LiHfPdAl (F-43m)

This crystal was modelled from LiZrPdAl (F-43m) by replacing Zr by Hf.

How was it computed?
The geometry is from r2SCAN (VASP, 520 eV cutoff) under symmetry constraints. Single-point runs followed with the hybrid HSE06 (Quantum ESPRESSO).

Computing times, on virtual CPUs of a shared Intel Xeon server
Method | k-points | One run
r2SCAN (VASP) | 8×8×8 | not given
MS2 (GPAW) | 8×8×8 | 70 s on 2 CPUs
mTASK (VASP) | 8×8×8 | not given
HSE06 (Quantum ESPRESSO) | 4×4×4 | not given
sX-LDA (VASP) | 4×4×4 | not given
PBEsol+DMFT (w2dynamics) | 16×16×16 | not given
One run is the wall time to compute the 4-atom cell from scratch, at fixed geometry with those k-points, plus any analysis of its bands, orbitals and charges, which differs between methods. DMFT's k-points and times are for primitive cells, which can have fewer atoms, and one run covers its bands and all the iterations of its loop.

The HSE06 k-mesh misses a band edge, which was reached by a step of 0.19 eV along the r2SCAN bands. A mobility here is the drift mobility that phonons alone allow, with no impurities, defects or alloy disorder; a Hall mobility can be 0.6 to 2 times that. It is from the Boltzmann equation at the r2SCAN geometry, with bands fitted to a separate HSE06 run and spin–orbit coupling added. The phonons and couplings are PBEsol's, as the program for them takes no meta-GGA. The phonons are adjusted to match the speeds of sound and zone-centre vibrations of r2SCAN (VASP), and PBEsol's permittivity is lowered by a rule tuned to measured ones. In tests with r2SCAN the mobility was 0.7 to 1.2 times the highest measured one for the purest crystals (Si, Ge, GaAs and InP). Across 33 crystals this ratio was typically 1.3, as it was with PBEsol, and between 0.8 and 5 in four cases out of five. A change of under about 10% can be numerical.

What does the calculation predict?
Band gap (eV): r2SCAN gives 0.92, HSE06 gives 1.09
Formation energy (eV/atom): r2SCAN gives −0.655
Volume per atom (Å³): r2SCAN gives 15.52
Electron mobility at 300 K (mean over directions), in cm²/(V s): r2SCAN gives 64.5

In r2SCAN the gap is indirect; the valence edge is mainly Hf d and Pd p; the conduction edge is mainly Pd d and Hf d. sX-LDA typically makes a semiconductor's gap 0.5 eV too narrow. The hybrid sX-LDA in the program VASP disagrees on the band gap, giving 0.49 eV. Dynamical mean-field theory (PBEsol+DMFT in w2dynamics; U = 5.1 eV and J = 0.7 eV on Pd d) describes the paramagnet at 600 K. Such results depend on U and J, and a gap is typically 0.6 eV off. The paramagnet is an insulator, whose states are 8% Pd d just below the gap and 17% just above. It has a gap of about 0.7 eV and no large unscreened d moment.

What is known of its stability?
At 0 K, r2SCAN finds no imaginary vibration at the zone centre.

Where are the atoms?
data_LiHfPdAl
_symmetry_space_group_name_H-M 'F-43m'
_symmetry_Int_Tables_number 216
_cell_length_a 6.286
_cell_length_b 6.286
_cell_length_c 6.286
_cell_angle_alpha 90
_cell_angle_beta 90
_cell_angle_gamma 90
loop_
_atom_site_label
_atom_site_fract_x
_atom_site_fract_y
_atom_site_fract_z
Li1 0 0 0
Al1 0.25 0.25 0.75
Hf1 0.25 0.25 0.25
Pd1 0 0 0.5